Relaxed structures: Sr2RuSnO6

In Sr2RuSnO6 at 8 GPa, every Sn atom was replaced by Ti or Zr. Each began in the structure of Sr2RuSnO6, and the atoms and the lattice relaxed at 8 GPa within its symmetry.

Sr2RuTiO6 (P4/mmm), at 8 GPa, spin-polarized, relaxed in PBE (VASP):
{"group": "P4/mmm", "cell": {"a": 3.878, "c": 7.83}, "sites": [["O", "2e", 0, 0.5, 0.5], ["O", "2f", 0, 0.5, 0], ["O", "2h", 0.5, 0.5, 0.246], ["Ru", "1d", 0.5, 0.5, 0.5], ["Sr", "2g", 0, 0, 0.2454], ["Ti", "1c", 0.5, 0.5, 0]]}

Sr2RuZrO6 (P4/mmm), at 8 GPa, spin-polarized, relaxed in PBE (VASP):
{"group": "P4/mmm", "cell": {"a": 4.014, "c": 8.027}, "sites": [["O", "2e", 0, 0.5, 0.5], ["O", "2f", 0, 0.5, 0], ["O", "2h", 0.5, 0.5, 0.2564], ["Ru", "1d", 0.5, 0.5, 0.5], ["Sr", "2g", 0, 0, 0.2591], ["Zr", "1c", 0.5, 0.5, 0]]}
